Relaxed structures: In2Sb4Se4Te5

Sheets with different numbers of layers were taken from layered In2Sb4Se4Te5, stacked as in the bulk. Each sheet stands free in vacuum, and its atoms and in-plane lattice relaxed.

In2Sb4Se4Te5 (Cm), relaxed in rVV10:
{"group": "Cm", "cell": {"a": 19.896, "b": 4.256, "c": 13.879, "beta": 127.43}, "sites": [["In", "2a", 0.2039, 0, 0.1994], ["In", "2a", 0.3647, 0.5, 0.5421], ["Sb", "2a", 0.0279, 0.5, 0.8746], ["Sb", "2a", 0.1297, 0, 0.4616], ["Sb", "2a", 0.3093, 0.5, 0.8045], ["Sb", "2a", 0.4687, 0, 0.1332], ["Se", "2a", 0.289, 0, 0.9197], ["Se", "2a", 0.3272, 0, 0.6527], ["Se", "2a", 0.454, 0.5, 0.262], ["Se", "2a", 0.4998, 0.5, 0.0092], ["Te", "2a", 0.0495, 0, 0.7446], ["Te", "2a", 0.1162, 0.5, 0.6026], ["Te", "2a", 0.1655, 0.5, 0.3229], ["Te", "2a", 0.2129, 0.5, 0.0612], ["Te", "2a", 0.3816, 0, 0.4098]]}

In2Sb4Se4Te5 (Cm), relaxed in r2SCAN+D3(BJ)-ATM:
{"group": "Cm", "cell": {"a": 20.17, "b": 4.157, "c": 13.92, "beta": 129.09}, "sites": [["In", "2a", 0.1388, 0, 0.457], ["In", "2a", 0.303, 0.5, 0.8011], ["Sb", "2a", 0.0271, 0.5, 0.8687], ["Sb", "2a", 0.1903, 0, 0.2009], ["Sb", "2a", 0.3688, 0.5, 0.5403], ["Sb", "2a", 0.4731, 0, 0.1247], ["Se", "2a", 0.0403, 0, 0.7411], ["Se", "2a", 0.1729, 0.5, 0.3486], ["Se", "2a", 0.206, 0.5, 0.0854], ["Se", "2a", 0.4955, 0.5, 0.9858], ["Te", "2a", 0.1249, 0.5, 0.5881], ["Te", "2a", 0.2909, 0, 0.933], ["Te", "2a", 0.3338, 0, 0.6728], ["Te", "2a", 0.3796, 0, 0.3984], ["Te", "2a", 0.455, 0.5, 0.254]]}

A sheet of In2Sb4Se4Te5 (Cm), 1 layer, relaxed in r2SCAN+D3(BJ):
15
Lattice="11.0463 0.0096 0 -0.7767 4.0594 0 0 0 20.243" pbc="T T F"
Te 4.736 0.906 6.481
Se 7.938 3.623 6.738
Se 0.947 2.285 6.858
Sb 5.63 3.181 8.098
Sb 9.519 1.821 8.293
Sb 2.345 0.449 8.361
Se 10.228 4.061 10.037
Te 7.198 1.377 10.216
Se 3.315 2.738 10.202
In 4.614 0.883 11.958
Sb 0.734 2.244 11.97
In 7.8 3.597 12.151
Te 9.49 1.816 13.648
Te 5.392 3.136 13.589
Te 2.27 0.434 13.652

A sheet of In2Sb4Se4Te5 (Cm), 1 layer, relaxed in rVV10:
15
Lattice="11.2306 0.0035 0 -0.792 4.1392 0 0 0 20.243" pbc="T T F"
Te 4.83 0.924 6.41
Se 8.087 3.693 6.656
Se 0.951 2.327 6.767
Sb 5.72 3.24 8.062
Sb 9.687 1.854 8.223
Sb 2.377 0.455 8.319
Se 10.427 4.14 10.028
Te 7.321 1.401 10.232
Se 3.352 2.787 10.186
In 4.688 0.897 12.013
Sb 0.747 2.288 11.986
In 7.909 3.659 12.235
Te 2.296 0.439 13.719
Te 9.659 1.848 13.728
Te 5.457 3.19 13.687

A sheet of In2Sb4Se4Te5 (Cm), 1 layer, relaxed in r2SCAN+D3(BJ)-ATM:
15
Lattice="11.0616 0.0113 0 -0.7772 4.0619 0 0 0 20.243" pbc="T T F"
Te 4.748 0.909 6.483
Se 7.949 3.626 6.74
Se 0.952 2.287 6.858
Sb 5.64 3.185 8.097
Sb 9.532 1.824 8.293
Sb 2.346 0.449 8.36
Se 10.247 4.066 10.032
Te 7.213 1.38 10.218
Se 3.321 2.741 10.204
In 4.617 0.883 11.957
Sb 0.734 2.246 11.968
In 7.806 3.599 12.156
Te 9.503 1.818 13.647
Te 5.396 3.138 13.589
Te 2.271 0.435 13.65

A sheet of In2Sb4Se4Te5 (Cm), 2 layers, relaxed in r2SCAN+D3(BJ):
30
Lattice="11.0486 0.0049 0 -0.7786 4.0693 0 0 0 30.1" pbc="T T F"
Te 4.732 0.905 6.423
Se 7.936 3.628 6.67
Se 0.947 2.29 6.787
Sb 5.632 3.187 8.048
Sb 9.516 1.821 8.217
Sb 2.36 0.452 8.273
Se 10.203 4.061 9.972
Te 7.203 1.378 10.14
Se 3.32 2.744 10.117
In 4.638 0.887 11.871
Sb 0.728 2.248 11.864
In 7.854 3.612 12.069
Te 2.276 0.435 13.536
Te 5.43 3.148 13.49
Te 9.514 1.82 13.59
Te 3.005 2.684 16.464
Se 7.018 1.343 16.669
Se 0.011 0.002 16.803
Sb 4.706 0.9 18.079
Sb 7.813 3.604 18.222
Sb 0.65 2.233 18.305
Se 9.26 1.772 20.003
Se 2.407 0.461 20.119
Te 5.488 3.159 20.142
In 2.947 2.673 21.889
Sb 10.092 4.04 21.895
In 6.94 1.328 22.052
Te 4.517 0.864 23.5
Te 0.599 2.224 23.565
Te 7.813 3.604 23.582

A sheet of In2Sb4Se4Te5 (Cm), 2 layers, relaxed in rVV10:
30
Lattice="11.2638 0 0 -0.7956 4.1582 0 0 0 30.1" pbc="T T F"
Te 4.768 0.912 6.397
Se 8.057 3.697 6.634
Se 0.907 2.329 6.742
Sb 5.683 3.243 8.062
Sb 9.654 1.847 8.185
Sb 2.362 0.452 8.259
Se 10.364 4.138 10.023
Se 3.337 2.794 10.137
Te 7.296 1.396 10.17
Sb 0.715 2.292 11.916
In 4.709 0.901 11.964
In 8.013 3.689 12.146
Te 2.295 0.439 13.633
Te 5.541 3.215 13.599
Te 9.69 1.854 13.71
Te 3.113 2.751 16.369
Se 7.204 1.378 16.543
Se 0.024 0.005 16.667
Sb 4.831 0.924 18.021
Sb 8.008 3.687 18.117
Sb 0.675 2.284 18.231
Se 9.508 1.819 19.954
Se 2.466 0.472 20.066
Te 5.64 3.234 20.133
In 3.035 2.736 21.908
Sb 10.323 4.13 21.872
In 7.083 1.355 22.117
Te 4.609 0.882 23.564
Te 0.632 2.276 23.589
Te 8.014 3.689 23.629

A sheet of In2Sb4Se4Te5 (Cm), 2 layers, relaxed in r2SCAN+D3(BJ)-ATM:
30
Lattice="11.0682 0.0065 0 -0.7794 4.0736 0 0 0 30.1" pbc="T T F"
Te 4.743 0.908 6.408
Se 7.947 3.632 6.654
Se 0.952 2.294 6.77
Sb 5.643 3.191 8.029
Sb 9.531 1.824 8.2
Sb 2.361 0.452 8.255
Se 10.225 4.068 9.949
Te 7.22 1.381 10.122
Se 3.327 2.748 10.101
Sb 0.728 2.251 11.847
In 4.641 0.888 11.853
In 7.861 3.615 12.054
Te 2.277 0.436 13.518
Te 5.434 3.151 13.472
Te 9.528 1.823 13.568
Te 3.01 2.687 16.481
Se 7.028 1.345 16.69
Se 0.013 0.002 16.824
Sb 4.716 0.902 18.096
Sb 7.827 3.609 18.243
Sb 0.654 2.237 18.321
Se 9.275 1.775 20.022
Se 2.415 0.462 20.139
Te 5.5 3.164 20.16
In 2.954 2.677 21.907
Sb 10.112 4.046 21.913
In 6.956 1.331 22.07
Te 4.529 0.867 23.514
Te 0.602 2.227 23.581
Te 7.83 3.61 23.598
